Ga5SbAs6 (Pmm2)

This crystal was derived from Ga5AlAs6 (Pmm2; itself made from GaAs by substitution) by replacing Al by Sb.

How was it computed?
VASP relaxed the cell in PBEsol, with PBE PAW potentials (Ga_d, As, Sb), a 520 eV cutoff, Gaussian smearing of 0.1 eV. That geometry also served for LAK (VASP). A copy was also relaxed with the machine-learned potential PET-OMAD-S.

Computing times, on virtual CPUs of a shared server
Method | k-points | One run
PBEsol (VASP) | 9×3×6 | 5.2 min on 2 CPUs
LAK (VASP) | 9×3×6 | 4 min on 8 CPUs
PET-OMAD-S | n/a | under 1 s on 1 CPU
One run is the wall time to compute the 12-atom cell from scratch, at fixed geometry with those k-points, plus any analysis of its bands, orbitals and charges, which differs between methods.

A machine-learned potential finds that this structure, once disturbed, distorts and gains at least 6 meV per atom. The density of states is a broadened average over interpolated bands, and can be 20% or more from the value at the Fermi level itself.

Where are the atoms?
Orthorhombic, Pmm2 (No. 25), with a = 3.999 Å, b = 12.926 Å, c = 5.640 Å
Sb 1d (1/2, 1/2, 0.508)
Ga 2g (0, 0.3137, 0.999), 2h (1/2, 0.1529, 0.511), 1a (0, 0, 0.011)
As 2h (1/2, 0.3078, 0.752), 1b (0, 1/2, 0.176), 2g (0, 0.1589, 0.260), 1c (1/2, 0, 0.761)

What does the calculation predict?
Method | Formation energy (eV/atom) | Volume per atom (Å³) | Density of states within 0.4 eV of E_F (states/eV per atom)
PBEsol | −0.141 | 24.29 | 0.20
PET-OMAD-S | −0.146 | 24.29 | n/a
LAK | n/a | n/a | 0.14

It has no band gap in PBEsol.

What is known of its stability?
At 0 K, PET-OMAD-S finds it unstable against strain.